Ag12In3Bi (Im-3m)

This crystal was derived from Ag3In (Pm-3m) by replacing 25% of the In by Au in an ordered pattern, then replacing Au by Bi.

How was it computed?
The geometry is from r2SCAN (VASP, 450 eV cutoff) under symmetry constraints. Values from PBEsol (VASP) and the machine-learned potential PET-OMAD-S follow a separate relaxation.

Computing times, on virtual CPUs of a shared AMD EPYC server
Method | k-points | One run
r2SCAN (VASP) | 5×5×5 | not given
r2SCAN (GPAW) | 5×5×5 | 15 min on 8 CPUs
PBEsol (VASP) | 5×5×5 | not given
TM (VASP) | 5×5×5 | not given
PET-OMAD-S | n/a | under 1 s on 1 CPU
One run is the wall time to compute the 16-atom cell from scratch, at fixed geometry with those k-points, plus any analysis of its bands, orbitals and charges, which differs between methods.

The density of states is a broadened average over interpolated bands, and can be 20% or more from the value at the Fermi level itself.

Where are the atoms?
The crystal is cubic (Im-3m). Its primitive cell in POSCAR format:
Ag12In3Bi
1.0
4.23 4.23 4.23
-4.23 4.23 -4.23
-4.23 -4.23 4.23
Ag Bi In
12 1 3
Direct
0.5086 0.2543 0.2543
0.4914 0.7457 0.7457
0 0.2543 0.7457
0 0.7457 0.2543
0.2543 0.7457 0
0.2543 0.2543 0.5086
0.7457 0.7457 0.4914
0.7457 0.2543 0
0.2543 0 0.7457
0.2543 0.5086 0.2543
0.7457 0 0.2543
0.7457 0.4914 0.7457
0 0 0
0 0.5 0.5
0.5 0 0.5
0.5 0.5 0

What is known of its stability?
At 0 K, PET-OMAD-S finds no imaginary vibration at the zone centre.

What does the calculation predict?
Property | r2SCAN | PBEsol | PET-OMAD-S
Formation energy (eV/atom) | 0.004 | −0.019 | −0.017
Volume per atom (Å³) | 18.92 | 18.22 | 18.24
Bulk modulus (GPa) | n/a | n/a | 92
Density of states within 0.4 eV of E_F (states/eV per atom) | 0.30 | 0.30 | n/a

It has no band gap in r2SCAN.